Relaxed structures: AgAl

Films of AgAl were cut with (0001), (11-20) or (10-11) faces. Each has the bulk's composition, and bare surfaces. Indices refer to the conventional cell of the ordered crystal (R-3m). On the cubic axes of the simpler crystal in which Al and Ag aren't told apart, (0001) is of the type {111}, (11-20) is of the type {110} and (10-11) is of the type {533}. The in-plane lattice was held at the bulk's, and all atoms relaxed.

The (11-20) surface of AgAl (R-3m), 8.9 Å film, relaxed in PBE (VASP):
24
Lattice="9.1467 0.0002 0 -0.9576 5.0356 0 0 0 20.3987" pbc="T T F"
Ag 5.503 1.823 6.575
Ag 2.686 3.212 6.575
Al 7.896 0.621 6.674
Al 0.293 4.415 6.674
Ag 3.232 0.703 7.896
Ag 4.957 4.333 7.896
Al 0.784 1.888 7.968
Al 7.405 3.147 7.968
Al 7.883 0.635 9.504
Ag 5.438 1.857 9.491
Ag 2.751 3.179 9.491
Al 0.306 4.401 9.504
Ag 3.23 0.661 10.908
Al 0.785 1.883 10.895
Al 7.404 3.153 10.895
Ag 4.959 4.374 10.908
Al 7.884 0.63 12.43
Al 0.305 4.406 12.43
Ag 5.436 1.815 12.503
Ag 2.753 3.221 12.503
Al 0.772 1.897 13.725
Al 7.417 3.139 13.725
Ag 3.165 0.695 13.824
Ag 5.024 4.341 13.824
